Relaxed structures: Ga7AlAs8

The amount of Ge in Ga7AlAs8 was varied, by putting it in place of one As atom (site 6 of 6) in cells of 32 and 16 atoms. In each cell the atoms and the lattice relaxed.

Ge substituting for As (site 6 of 6) in Ga7AlAs8 (Cm), 6.25% Ge, relaxed in PBE (GPAW):
32
Lattice="0 -8.1523 0 -7.0456 4.0762 -0.0022 -2.3526 4.0762 -13.3651" pbc="T T T"
Al -2.354 -4.076 -13.347
As -3.523 -2.042 -12.516
As -7.053 0 -12.519
As -3.523 2.042 -12.516
As -7.048 4.076 -12.532
Ga -3.531 -2.034 -10.026
Ga -7.042 0 -10.028
Ga -3.531 2.034 -10.026
Ga -7.047 4.076 -10.03
As -4.699 0 -9.185
As -8.223 2.037 -9.19
As -4.697 4.076 -9.176
As -8.223 6.116 -9.19
Ga -4.704 0 -6.703
Ga -8.22 2.037 -6.69
Al -4.7 4.076 -6.689
Ga -8.22 6.115 -6.69
As -5.862 -2.039 -5.855
As -5.862 2.039 -5.855
As -2.359 -4.076 -5.844
As -2.359 0 -5.85
Ga -5.902 -2.078 -3.358
Ga -2.303 0 -3.357
Ga -5.902 2.078 -3.358
Ga -2.349 -4.076 -3.335
As -3.53 -2.027 -2.513
As -7.031 0 -2.514
As -3.53 2.027 -2.513
Ge -7.042 4.076 -2.449
Ga -3.52 -6.11 -0.009
Ga -0.005 -4.076 -0.007
Ga -3.52 -2.043 -0.009

Ge substituting for As (site 6 of 6) in Ga7AlAs8 (Cm), 12.5% Ge, relaxed in PBE (GPAW):
16
Lattice="2.3428 0 -6.6976 0 -8.1539 0 -7.0397 4.0769 -0.0041" pbc="T T T"
Al -4.697 -4.077 -6.684
As 1.178 -6.114 -5.854
As 1.178 -2.04 -5.854
As -2.357 0 -5.87
As -2.351 -4.077 -5.848
Ga 1.14 -6.148 -3.353
Ga 1.14 -2.005 -3.353
Ga -2.306 0 -3.367
Ga -2.343 -4.077 -3.342
As 0.015 -4.077 -2.52
As -3.527 -2.028 -2.523
Ge 0.004 0 -2.465
As -3.527 2.028 -2.523
Ga -3.517 -6.113 -0.013
Ga -0.009 -4.077 -0.022
Ga -3.517 -2.041 -0.013
